Monoclinic In2GaScAl2N6 from first principles

In2GaScAl2N6 was built from GaAlN2 (P3m1; itself made from AlN by substitution) by replacing 66.7% of the Ga by In in an ordered pattern, then replacing 33.3% of the Al by Sc in an ordered pattern.

PBE: plane-wave DFT (Quantum ESPRESSO), gave the structure
HSE06: hybrid DFT (VASP), at the PBE geometry
PET-OMAD-S: machine-learned potential, relaxed for itself

Computing times, on virtual CPUs of a shared server
Method | k-points | One run
PBE (Quantum ESPRESSO) | 5×5×5 | 2.6 min on 6 CPUs
r2SCAN (VASP) | 5×5×5 | not given
HSE06 (VASP) | 3×3×3 | not given
PET-OMAD-S | n/a | under 1 s on 1 CPU
One run is the wall time to compute the 12-atom cell from scratch, at fixed geometry with those k-points, plus any analysis of its bands, orbitals and charges, which differs between methods.

Monoclinic, Cm (No. 8), with a = 5.830 Å, b = 10.067 Å, c = 5.352 Å, β = 90.1°
N 2a (0.028, 0, 0.126), 4b (0.486, 0.1800, 0.091), 2a (0.691, 0, 0.616), 4b (0.155, 0.1545, 0.645)
Sc 2a (0.673, 0, 0.006)
Al 4b (0.164, 0.1634, 0)
Ga 2a (0.008, 0, 0.498)
In 4b (0.495, 0.1707, 0.500)

Sc has 4 N at 2.09 to 2.16 Å; Al has 4 N at 1.90 to 1.95 Å; In has 4 N at 2.14 to 2.19 Å.

Property | PBE | HSE06 | PET-OMAD-S
Band gap (eV) | 1.65 | 2.79 | n/a
Formation energy (eV/atom) | −0.740 | n/a | −0.862
Volume per atom (Å³) | 13.09 | n/a | 12.75
Bulk modulus (GPa) | n/a | n/a | 162

In PBE the gap is direct in this ordered cell; the valence edge is mainly N p; the conduction edge is mainly N s and In s.

At 0 K, PET-OMAD-S finds no imaginary vibration in a supercell of 24 atoms. Its PBE energy of mixing from In2GaAl3N6 and In2GaSc3N6 in the P31m structure is −8 meV/atom.